AgScBr4 (R-3m)

This crystal was modelled from AgBiBr4 (R-3m; itself made from PbI2 by substitution) by replacing Bi by Sc.

How was it computed?
PBE+D3(BJ): plane-wave DFT (VASP), gave the structure

Computing times, on virtual CPUs of a shared server
Method | k-points | One run
PBE+D3(BJ) (VASP) | 9×9×9 | 4.7 min on 1 CPU
One run is the wall time to compute the 6-atom cell from scratch, at fixed geometry with those k-points, plus any analysis of its bands, orbitals and charges, which differs between methods.

The cell's proportions changed by 26% as it relaxed. The density of states is a broadened average over interpolated bands, and can be 20% or more from the value at the Fermi level itself. The formation energy's elemental references include the Br2 molecule.

Where are the atoms?
Trigonal, R-3m (No. 166, hexagonal axes), with a = 3.821 Å, c = 36.370 Å
Br 6c (0, 0, 0.1230), 6c (0, 0, 0.2877)
Ag 3a (0, 0, 0)
Sc 3b (0, 0, 1/2)

What does the calculation predict?
Property | PBE+D3(BJ)
Formation energy (eV/atom) | −1.141
Volume per atom (Å³) | 25.55
Density of states at E_F (states/eV per atom) | 1.00

It has no band gap in PBE+D3(BJ), and the states at the Fermi level are mainly Br p, Sc d and Ag d.